Relaxed structures: TiTaRuCo5

Biaxial strain was applied to TiTaRuCo5 in the (100) plane. Positive strain is tensile. Indices refer to the conventional cell of the ordered crystal (Pmm2). On the tetragonal axes of the simpler crystal in which Co and Ru aren't told apart, (100) is of the type {100}. The atoms and the rest of the lattice relaxed, so that the only stress is the imposed one.

TiTaRuCo5 (Pmm2), -1% biaxial strain in the (100) plane, relaxed in r2SCAN (VASP):
{"group": "Pmm2", "cell": {"a": 3.587, "b": 3.666, "c": 7.179}, "sites": [["Co", "1b", 0, 0.5, 0.2538], ["Co", "1b", 0, 0.5, 0.7476], ["Co", "1c", 0.5, 0, 0.2542], ["Co", "1d", 0.5, 0.5, 0.0084], ["Co", "1d", 0.5, 0.5, 0.4923], ["Ru", "1c", 0.5, 0, 0.7441], ["Ta", "1a", 0, 0, 0.0074], ["Ti", "1a", 0, 0, 0.4923]]}

TiTaRuCo5 (Pmm2), -1% biaxial strain in the (100) plane, relaxed in PBEsol (VASP):
{"group": "Pmm2", "cell": {"a": 3.577, "b": 3.642, "c": 7.14}, "sites": [["Co", "1b", 0, 0.5, 0.2545], ["Co", "1b", 0, 0.5, 0.7469], ["Co", "1c", 0.5, 0, 0.2546], ["Co", "1d", 0.5, 0.5, 0.0079], ["Co", "1d", 0.5, 0.5, 0.4927], ["Ru", "1c", 0.5, 0, 0.7436], ["Ta", "1a", 0, 0, 0.0076], ["Ti", "1a", 0, 0, 0.4921]]}

TiTaRuCo5 (Pmm2), +1% biaxial strain in the (100) plane, relaxed in r2SCAN (VASP):
{"group": "Pmm2", "cell": {"a": 3.592, "b": 3.66, "c": 7.324}, "sites": [["Co", "1b", 0, 0.5, 0.7467], ["Co", "1c", 0.5, 0, 0.2522], ["Co", "1c", 0.5, 0, 0.7466], ["Co", "1d", 0.5, 0.5, 0.5076], ["Co", "1d", 0.5, 0.5, 0.9915], ["Ru", "1b", 0, 0.5, 0.255], ["Ta", "1a", 0, 0, 0.993], ["Ti", "1a", 0, 0, 0.5073]]}

TiTaRuCo5 (Pmm2), +1% biaxial strain in the (100) plane, relaxed in PBEsol (VASP):
{"group": "Pmm2", "cell": {"a": 3.565, "b": 3.649, "c": 7.284}, "sites": [["Co", "1b", 0, 0.5, 0.7463], ["Co", "1c", 0.5, 0, 0.2529], ["Co", "1c", 0.5, 0, 0.7458], ["Co", "1d", 0.5, 0.5, 0.5072], ["Co", "1d", 0.5, 0.5, 0.992], ["Ru", "1b", 0, 0.5, 0.2554], ["Ta", "1a", 0, 0, 0.9928], ["Ti", "1a", 0, 0, 0.5074]]}

TiTaRuCo5 (Pmm2), +2% biaxial strain in the (100) plane, relaxed in r2SCAN (VASP):
{"group": "Pmm2", "cell": {"a": 3.555, "b": 3.696, "c": 7.397}, "sites": [["Co", "1b", 0, 0.5, 0.7471], ["Co", "1c", 0.5, 0, 0.2522], ["Co", "1c", 0.5, 0, 0.7468], ["Co", "1d", 0.5, 0.5, 0.5077], ["Co", "1d", 0.5, 0.5, 0.9914], ["Ru", "1b", 0, 0.5, 0.2545], ["Ta", "1a", 0, 0, 0.9932], ["Ti", "1a", 0, 0, 0.5071]]}

TiTaRuCo5 (Pmm2), +2% biaxial strain in the (100) plane, relaxed in PBEsol (VASP) (doubtful: it relaxed to a cell whose proportions differ from the given one's by over 8%):
{"group": "Pmm2", "cell": {"a": 3.528, "b": 3.685, "c": 7.356}, "sites": [["Co", "1b", 0, 0.5, 0.7468], ["Co", "1c", 0.5, 0, 0.2529], ["Co", "1c", 0.5, 0, 0.7459], ["Co", "1d", 0.5, 0.5, 0.5072], ["Co", "1d", 0.5, 0.5, 0.9919], ["Ru", "1b", 0, 0.5, 0.2549], ["Ta", "1a", 0, 0, 0.9931], ["Ti", "1a", 0, 0, 0.5072]]}

TiTaRuCo5 (Pmm2), +2% biaxial strain in the (100) plane, other dimensions held, relaxed in r2SCAN (VASP):
{"group": "Pmm2", "cell": {"a": 3.629, "b": 3.696, "c": 7.397}, "sites": [["Co", "1b", 0, 0.5, 0.7473], ["Co", "1c", 0.5, 0, 0.2516], ["Co", "1c", 0.5, 0, 0.7472], ["Co", "1d", 0.5, 0.5, 0.5072], ["Co", "1d", 0.5, 0.5, 0.9919], ["Ru", "1b", 0, 0.5, 0.2544], ["Ta", "1a", 0, 0, 0.9934], ["Ti", "1a", 0, 0, 0.5069]]}

TiTaRuCo5 (Pmm2), +2% biaxial strain in the (100) plane, other dimensions held, relaxed in PBEsol (VASP):
{"group": "Pmm2", "cell": {"a": 3.603, "b": 3.685, "c": 7.356}, "sites": [["Co", "1b", 0, 0.5, 0.7469], ["Co", "1c", 0.5, 0, 0.2522], ["Co", "1c", 0.5, 0, 0.7465], ["Co", "1d", 0.5, 0.5, 0.5068], ["Co", "1d", 0.5, 0.5, 0.9924], ["Ru", "1b", 0, 0.5, 0.2549], ["Ta", "1a", 0, 0, 0.9932], ["Ti", "1a", 0, 0, 0.5071]]}
